Orthorhombic Ca2Al2O5 from first principles

The starting structure is a calculated one from the Alexandria database (agm005219982).

How was it computed?
HSE06: hybrid DFT (our DFT code), gave the structure
r2SCAN: meta-GGA DFT (our DFT code), relaxed for itself
SevenNet-l3i5: machine-learned potential, relaxed for itself

Computing times, on virtual CPUs of a shared AMD EPYC server
Method | k-points | One run
HSE06 (our DFT code) | 3×3×3 | 54 s on 1 CPU
r2SCAN (our DFT code) | 4×4×4 | 42 s on 1 CPU
LAK (VASP) | 4×4×4 | not given
SCAN+rVV10 (VASP) | 4×4×4 | not given
MN15 (VASP) | 3×3×3 | not given
SevenNet-l3i5 | n/a | under 1 s on 1 CPU
One run is the wall time to compute the 18-atom cell from scratch, at fixed geometry with those k-points, plus any analysis of its bands, orbitals and charges, which differs between methods. Semilocal runs correct the energies, forces and stresses of HSE06 (our DFT code) for a coarse k-mesh, and a single run's time leaves them out.

The HSE06 k-mesh is coarse, which can put its gap about 0.05 eV off.

Where are the atoms?
{"space_group": "Fmmm (No. 69)", "abc_angstrom": [7.447, 7.643, 14.399], "angles": [90, 90, 90], "sites": [["O", "8f", 0.25, 0.25, 0.25], ["O", "8h", 0, 0.3364, 0], ["O", "8i", 0, 0, 0.262], ["O", "16n", 0.2179, 0, 0.108], ["Al", "8d", 0.25, 0, 0.25], ["Al", "8g", 0.3238, 0, 0], ["Ca", "16m", 0, 0.2257, 0.1437]]}

Ca has 7 O at 2.24 to 2.50 Å.

What does the calculation predict?
Band gap (eV): HSE06 gives 5.19, r2SCAN gives 4.18
Formation energy (eV/atom): HSE06 gives −3.100, r2SCAN gives −3.282, SevenNet-l3i5 gives −3.008
Volume per atom (Å³): HSE06 gives 11.38, r2SCAN gives 11.37, SevenNet-l3i5 gives 11.73
Bulk modulus (GPa): SevenNet-l3i5 gives 126
Harmonic-mean electron mass (m_e): r2SCAN gives 0.474
Shear modulus (GPa): SevenNet-l3i5 gives 65

In HSE06 the gap is direct. MN15 typically makes a semiconductor's gap 1.1 eV too wide. The hybrid MN15 in the program VASP disagrees on the band gap, giving 6.82 eV.

What has been measured?
A sample of this composition has been made, with a cell that fits Ima2 (Kahlenberg et al., 2000).

What is known of its stability?
At 0 K, HSE06 finds no imaginary vibration at the zone centre.